Relaxed structures: ZrSnS3Se

In ZrSnS3Se, every Zr atom was replaced by Ti or Mo. Each began in the structure of ZrSnS3Se, and the atoms and the lattice relaxed within its symmetry.

ZrSnS3Se (C2/m), relaxed in PBEsol:
{"group": "C2/m", "cell": {"a": 12.769, "b": 7.37, "c": 7.324, "beta": 124.24}, "sites": [["S", "4i", 0.2491, 0, 0.7387], ["S", "8j", 0.0043, 0.2431, 0.255], ["Se", "4i", 0.2399, 0.5, 0.755], ["Sn", "2a", 0, 0, 0], ["Sn", "2c", 0, 0, 0.5], ["Zr", "4f", 0.25, 0.25, 0.5]]}

ZrSnS3Se (C2/m), relaxed in HSE06:
{"group": "C2/m", "cell": {"a": 12.884, "b": 7.49, "c": 7.378, "beta": 124.07}, "sites": [["S", "4i", 0.2457, 0, 0.7317], ["S", "8j", 0.0057, 0.2363, 0.2566], ["Se", "4i", 0.2446, 0.5, 0.7567], ["Sn", "2a", 0, 0, 0], ["Sn", "2c", 0, 0, 0.5], ["Zr", "4f", 0.25, 0.25, 0.5]]}

TiSnS3Se (C2/m), relaxed in PBEsol:
{"group": "C2/m", "cell": {"a": 12.58, "b": 6.891, "c": 7.356, "beta": 124.8}, "sites": [["S", "4i", 0.2479, 0.5, 0.2673], ["S", "8j", 0.0135, 0.2583, 0.2641], ["Se", "4i", 0.2367, 0.5, 0.7425], ["Sn", "2a", 0, 0, 0], ["Sn", "2c", 0, 0, 0.5], ["Ti", "4f", 0.25, 0.25, 0.5]]}

TiSnS3Se (C2/m), relaxed in HSE06:
{"group": "C2/m", "cell": {"a": 12.641, "b": 7.077, "c": 7.36, "beta": 124.66}, "sites": [["S", "4i", 0.2498, 0.5, 0.2741], ["S", "8j", 0.0123, 0.2481, 0.2628], ["Se", "4i", 0.2398, 0.5, 0.7413], ["Sn", "2a", 0, 0, 0], ["Sn", "2c", 0, 0, 0.5], ["Ti", "4f", 0.25, 0.25, 0.5]]}

MoSnS3Se (C2/m), unstable to distortion according to a learned potential, relaxed in r2SCAN:
{"group": "C2/m", "cell": {"a": 13.006, "b": 6.829, "c": 7.544, "beta": 124.1}, "sites": [["Mo", "4f", 0.25, 0.25, 0.5], ["S", "4i", 0.2423, 0, 0.723], ["S", "8j", 0.0287, 0.2637, 0.2785], ["Se", "4i", 0.2473, 0.5, 0.7519], ["Sn", "2a", 0, 0, 0], ["Sn", "2c", 0, 0, 0.5]]}

MoSnS3Se (C2/m), unstable to distortion according to a learned potential, relaxed in PBEsol:
{"group": "C2/m", "cell": {"a": 13.046, "b": 6.546, "c": 7.55, "beta": 123.84}, "sites": [["Mo", "4f", 0.25, 0.25, 0.5], ["S", "4i", 0.2409, 0, 0.7263], ["S", "8j", 0.0318, 0.2746, 0.2816], ["Se", "4i", 0.2481, 0.5, 0.7563], ["Sn", "2a", 0, 0, 0], ["Sn", "2c", 0, 0, 0.5]]}

MoSnS3Se (C2/m), unstable to distortion according to a learned potential, relaxed in HSE06:
{"group": "C2/m", "cell": {"a": 13.029, "b": 6.755, "c": 7.579, "beta": 124.16}, "sites": [["Mo", "4f", 0.25, 0.25, 0.5], ["S", "4i", 0.2415, 0, 0.7203], ["S", "8j", 0.0311, 0.2648, 0.2809], ["Se", "4i", 0.2479, 0.5, 0.7499], ["Sn", "2a", 0, 0, 0], ["Sn", "2c", 0, 0, 0.5]]}

MoSnS3Se (C2/m), held on the lattice of ZrSnS3Se, relaxed in r2SCAN:
{"group": "C2/m", "cell": {"a": 12.902, "b": 7.505, "c": 7.388, "beta": 124.11}, "sites": [["Mo", "4f", 0.25, 0.25, 0.5], ["S", "4i", 0.2447, 0, 0.7174], ["S", "8j", 0.0277, 0.2486, 0.2771], ["Se", "4i", 0.2452, 0.5, 0.7437], ["Sn", "2a", 0, 0, 0], ["Sn", "2c", 0, 0, 0.5]]}

MoSnS3Se (C2/m), held on the lattice of ZrSnS3Se, relaxed in PBEsol:
{"group": "C2/m", "cell": {"a": 12.769, "b": 7.373, "c": 7.323, "beta": 124.21}, "sites": [["Mo", "4f", 0.25, 0.25, 0.5], ["S", "4i", 0.2464, 0, 0.7209], ["S", "8j", 0.0268, 0.2541, 0.2761], ["Se", "4i", 0.2432, 0.5, 0.7435], ["Sn", "2a", 0, 0, 0], ["Sn", "2c", 0, 0, 0.5]]}

MoSnS3Se (C2/m), held on the lattice of ZrSnS3Se, relaxed in HSE06:
{"group": "C2/m", "cell": {"a": 12.883, "b": 7.49, "c": 7.378, "beta": 124.08}, "sites": [["Mo", "4f", 0.25, 0.25, 0.5], ["S", "4i", 0.2439, 0, 0.7145], ["S", "8j", 0.0296, 0.2484, 0.2791], ["Se", "4i", 0.2458, 0.5, 0.742], ["Sn", "2a", 0, 0, 0], ["Sn", "2c", 0, 0, 0.5]]}
